TiAs2S6 (R3)

TiAs2S6 was modelled from TiP2S6 (R3) by replacing P by As.

HSE06+D3: hybrid DFT (VASP), gave the structure
G0W0@PBEsol: many-body GW (VASP), at the HSE06+D3 geometry
r2SCAN+D3(BJ): meta-GGA DFT (our DFT code), relaxed for itself

Computing times, on virtual CPUs of a shared AMD EPYC server
Method | k-points | One run
HSE06+D3 (VASP) | 2×2×2 | not given
r2SCAN+D3(BJ) (our DFT code) | 5×5×5 | 55 s on 1 CPU
r2SCAN+D3(BJ)-ATM (our DFT code) | 5×5×5 | 53 s on 1 CPU
SCAN0 (VASP) | 3×3×3 | not given
G0W0@PBEsol (VASP) | 3×3×3 | not given
evGW0@PBEsol (VASP) | 3×3×3 | not given
One run is the wall time to compute the 9-atom cell from scratch, at fixed geometry with those k-points, plus any analysis of its bands, orbitals and charges, which differs between methods. Semilocal runs correct the energies, forces and stresses of HSE06+D3 (VASP) for a coarse k-mesh, and a single run's time leaves them out.

The G0W0@PBEsol gap is rough, as its basis and k-mesh aren't fully converged. The formation energy's elemental references include the S8 molecule. HSE06+D3 (VASP): In tests on layered crystals, this functional mostly had a layer's own lattice within 1%, but put the layers 2 to 3% too far apart. The HSE06+D3 k-mesh is coarse, which can put its gap about 0.1 eV off.

The crystal is trigonal (R3). Its primitive cell in extended XYZ format, in Å:
9
Lattice="-6.1891 0 0 3.0945 -5.3599 0 3.0945 1.7866 6.6299" pbc="T T T"
As 0 -3.573 1.175
As 3.095 -1.787 5.459
S 2.329 0.174 4.97
S -1.014 -2.104 4.97
S 1.779 -3.43 4.97
S 0.762 -1.607 1.658
S -1.773 0.144 1.658
S -2.083 -3.897 1.658
Ti 0 -3.573 6.627

At 0 K, HSE06+D3 finds no imaginary vibration at the zone centre.

Band gap (eV): HSE06+D3 gives 2.24, G0W0@PBEsol gives 2.48, r2SCAN+D3(BJ) gives 1.40
Formation energy (eV/atom): r2SCAN+D3(BJ) gives −0.517
Volume per atom (Å³): HSE06+D3 gives 24.44, r2SCAN+D3(BJ) gives 23.55
Harmonic-mean electron mass (m_e): r2SCAN+D3(BJ) gives 2.101
Harmonic-mean hole mass (m_e): r2SCAN+D3(BJ) gives 1.43

In HSE06+D3 the gap is indirect. The self-consistent evGW0@PBEsol in the program VASP gives a band gap of 2.84 eV. The machine-learned potential PET-OMAD-S+D3(BJ) disagrees on the volume per atom, giving 21.04 Å³.